Computed properties of W5Al (C2/m)

This crystal was derived from Cr5Al (C2/m) by replacing Cr by W.

r2SCAN: meta-GGA DFT (our DFT code), gave the structure
HSE06: hybrid DFT (our DFT code), relaxed for itself
PBEsol: plane-wave DFT (our DFT code), relaxed for itself
PET-OMat-S: machine-learned potential, relaxed for itself

Computing times, on virtual CPUs of a shared AMD EPYC server
Method | k-points | One run
r2SCAN (our DFT code) | 13×13×7 | 2.2 min on 1 CPU
r2SCAN (VASP) | 13×13×7 | not given
PBEsol (our DFT code) | 13×13×7 | 72 s on 1 CPU
SCAN (VASP) | 13×13×7 | not given
HSE06 (our DFT code) | 11×11×6 | 47 s on 8 CPUs
PET-OMat-S | n/a | under 1 s on 1 CPU
One run is the wall time to compute the 6-atom cell from scratch, at fixed geometry with those k-points, plus any analysis of its bands, orbitals and charges, which differs between methods.

HSE06 tends to make a metal's bands too wide and its moments too large, so a GGA is often nearer to measurement. The density of states is a broadened average over interpolated bands, and can be 20% or more from the value at the Fermi level itself.

Monoclinic, C2/m (No. 12), with a = 9.902 Å, b = 3.159 Å, c = 6.367 Å, β = 108.9°
Al 2c (0, 0, 1/2)
W 2a (0, 0, 0), 4i (0.326, 0, 0.666), 4i (0.332, 0, 0.162)

At 0 K, PBEsol finds no imaginary vibration at the zone centre. In r2SCAN it is unstable against its elements.

Formation energy (eV/atom): r2SCAN gives 0.023, HSE06 gives 0.041, PBEsol gives 0.025, PET-OMat-S gives 0.021
Volume per atom (Å³): r2SCAN gives 15.71, HSE06 gives 15.64, PBEsol gives 15.51, PET-OMat-S gives 15.98
Bulk modulus (GPa): r2SCAN gives 269, HSE06 gives 276, PBEsol gives 273, PET-OMat-S gives 251
Density of states at E_F (states/eV per atom): r2SCAN gives 0.51, HSE06 gives 0.41, PBEsol gives 0.53
Shear modulus (GPa): r2SCAN gives 130, HSE06 gives 139, PBEsol gives 128, PET-OMat-S gives 102
Debye temperature from elasticity (K): r2SCAN gives 371, HSE06 gives 382, PBEsol gives 367, PET-OMat-S gives 330
Highest phonon at Γ (cm⁻¹): PBEsol gives 323, PET-OMat-S gives 314

It has no band gap in r2SCAN, and the states at the Fermi level are mainly W d. It has none in HSE06 either.